Relaxed structures: Al3B2As5

In Al3B2As5, one As atom in 25 (next to 2 Al and 2 B) was replaced by P or Ge. All runs used one cell of 50 atoms, in which the atoms and the lattice relaxed.

Al3B2As5 (Cm), relaxed in r2SCAN:
{"group": "Cm", "cell": {"a": 6.591, "b": 18.708, "c": 3.724, "beta": 124.4}, "sites": [["Al", "2a", 0.4999, 0, 0.9998], ["Al", "4b", 0.0011, 0.3005, 0.0011], ["As", "2a", 0.2142, 0, 0.2142], ["As", "4b", 0.2228, 0.1864, 0.2228], ["As", "4b", 0.2907, 0.4002, 0.2908], ["B", "4b", 0.0033, 0.0943, 0.0033]]}

Al3B2As5 (Cm), relaxed in PBEsol:
{"group": "Cm", "cell": {"a": 6.577, "b": 18.656, "c": 3.704, "beta": 124.27}, "sites": [["Al", "2a", 0.4997, 0, 0.9996], ["Al", "4b", 0.0023, 0.3002, 0.0023], ["As", "2a", 0.2119, 0, 0.2119], ["As", "4b", 0.2218, 0.1855, 0.2218], ["As", "4b", 0.2928, 0.4001, 0.2928], ["B", "4b", 0.0023, 0.0939, 0.0023]]}

P substituting for As (next to 2 Al and 2 B) in Al3B2As5 (Cm), 1 in 25, relaxed in r2SCAN:
50
Lattice="7.435 -0.0036 -5.4364 5.5743 -9.3469 2.7093 -5.5688 -9.3449 -2.7141" pbc="T T T"
As 1.863 -9.34 -6.977
B 7.456 -16.932 -5.421
Al 3.733 -13.08 -5.424
Al 7.435 -13.082 -5.427
Al 0.009 -9.298 -5.4
Al 3.732 -9.342 -5.447
Al 3.73 -5.628 -5.441
Al 7.436 -5.617 -5.428
B 7.432 -1.76 -5.412
As 3.732 -15.216 -4.213
As 7.431 -15.219 -4.219
As 3.72 -3.494 -4.227
As 7.439 -3.487 -4.221
As 0.004 -11.2 -3.859
As 3.725 -11.211 -3.863
As 7.44 -11.211 -3.858
As 3.693 -7.484 -3.864
As 7.431 -7.484 -3.857
P 0.005 -7.488 -3.837
Al 1.863 -14.965 -2.715
Al 5.583 -15.021 -2.67
B -1.85 -11.106 -2.701
B 1.86 -11.107 -2.704
B 5.579 -11.121 -2.707
B 9.302 -11.112 -2.698
B -1.774 -7.584 -2.734
B 1.784 -7.583 -2.737
B 5.564 -7.587 -2.706
B 9.292 -7.587 -2.7
Al 1.858 -3.726 -2.71
Al 5.576 -3.726 -2.714
As 5.57 -9.353 -1.56
As -1.841 -9.34 -1.562
As 1.851 -9.339 -1.568
As -1.853 -12.833 -1.514
As 1.859 -12.831 -1.509
As 5.575 -12.849 -1.514
As 9.296 -9.345 -1.549
As -1.844 -5.867 -1.522
As 1.846 -5.867 -1.521
As 5.572 -5.864 -1.513
As 1.89 -16.825 -1.146
As 1.856 -1.86 -1.138
Al 3.721 -13.07 0.003
Al 0.006 -9.346 -0.001
Al 3.712 -9.34 -0.013
Al 7.43 -9.343 -0.01
Al 3.71 -5.627 -0.006
As 3.714 -11.205 1.573
As 3.719 -7.483 1.575

Ge substituting for As (next to 2 Al and 2 B) in Al3B2As5 (Cm), 1 in 25, relaxed in r2SCAN:
50
Lattice="7.4135 0.0036 -5.4433 5.5651 -9.3745 2.7347 -5.5654 -9.371 -2.7224" pbc="T T T"
As 1.847 -9.371 -7.012
B 7.402 -16.976 -5.416
Al 3.703 -13.11 -5.426
Al 7.415 -13.114 -5.423
Al 3.692 -9.367 -5.426
Al 7.41 -9.369 -5.437
Al -0.007 -9.327 -5.418
Al 3.695 -5.635 -5.423
Al 7.413 -5.631 -5.433
B 7.412 -1.769 -5.427
As 3.715 -15.244 -4.238
As 7.413 -15.248 -4.231
As 3.704 -3.489 -4.234
As 7.416 -3.488 -4.235
As -0.002 -11.236 -3.866
As 3.701 -11.239 -3.855
As 7.413 -11.241 -3.859
As 7.419 -7.499 -3.859
Ge 0.005 -7.483 -3.819
As 3.715 -7.499 -3.845
Al 1.861 -15.012 -2.704
Al 5.556 -15.031 -2.668
B -1.859 -11.141 -2.7
B 1.843 -11.139 -2.692
B 5.558 -11.122 -2.693
B 9.263 -11.143 -2.695
B -1.875 -7.614 -2.707
B 1.845 -7.612 -2.699
B 5.569 -7.598 -2.701
B 9.271 -7.605 -2.696
Al 1.838 -3.75 -2.716
Al 5.56 -3.736 -2.705
As -1.865 -9.372 -1.56
As 5.568 -9.359 -1.554
As 9.285 -9.377 -1.558
As -1.852 -12.861 -1.506
As 1.857 -12.87 -1.509
As 5.564 -12.852 -1.526
As 1.862 -9.375 -1.55
As -1.86 -5.884 -1.515
As 1.864 -5.879 -1.507
As 5.566 -5.873 -1.509
As 1.85 -16.875 -1.123
As 1.858 -1.872 -1.148
Al 3.717 -13.124 0.015
Al 3.711 -9.382 0.017
Al 7.428 -9.369 0.015
Al 3.711 -5.627 0.022
As 3.714 -11.252 1.589
As 3.708 -7.504 1.585

Ge substituting for As (next to 2 Al and 2 B) in Al3B2As5 (Cm), 1 in 25, relaxed in PBEsol:
50
Lattice="7.3681 0.0037 -5.439 5.5314 -9.3509 2.7332 -5.5318 -9.3474 -2.7208" pbc="T T T"
As 1.833 -9.348 -7.02
B 7.354 -16.942 -5.417
Al 3.68 -13.084 -5.415
Al 7.37 -13.089 -5.411
Al -0.006 -9.292 -5.411
Al 3.667 -9.344 -5.423
Al 3.67 -5.613 -5.41
Al 7.368 -5.611 -5.423
B 7.367 -1.759 -5.429
As 3.697 -15.224 -4.24
As 7.365 -15.228 -4.232
As 3.68 -3.462 -4.236
As 7.371 -3.463 -4.238
As -0.003 -11.205 -3.856
As 3.677 -11.212 -3.842
As 7.367 -11.213 -3.847
Ge 0.003 -7.46 -3.793
As 3.694 -7.479 -3.831
As 7.375 -7.479 -3.845
Al 1.851 -14.967 -2.696
Al 5.522 -14.992 -2.654
B -1.849 -11.105 -2.705
B 1.831 -11.103 -2.696
B 5.523 -11.084 -2.698
B 9.207 -11.108 -2.699
B -1.875 -7.601 -2.706
B 1.845 -7.6 -2.697
B 5.537 -7.584 -2.703
B 9.214 -7.594 -2.699
Al 1.822 -3.748 -2.709
Al 5.526 -3.731 -2.695
As 1.852 -9.352 -1.561
As 9.233 -9.354 -1.569
As -1.856 -9.349 -1.571
As 5.535 -9.335 -1.566
As -1.839 -12.809 -1.51
As 1.846 -12.82 -1.515
As 5.53 -12.803 -1.537
As -1.851 -5.887 -1.519
As 1.855 -5.882 -1.511
As 5.533 -5.874 -1.515
As 1.834 -16.831 -1.111
As 1.845 -1.87 -1.138
Al 3.697 -13.099 0.019
Al 3.69 -9.361 0.017
Al -0.004 -9.348 0.004
Al 7.386 -9.346 0.014
Al 3.69 -5.604 0.031
As 3.692 -11.229 1.598
As 3.685 -7.484 1.593
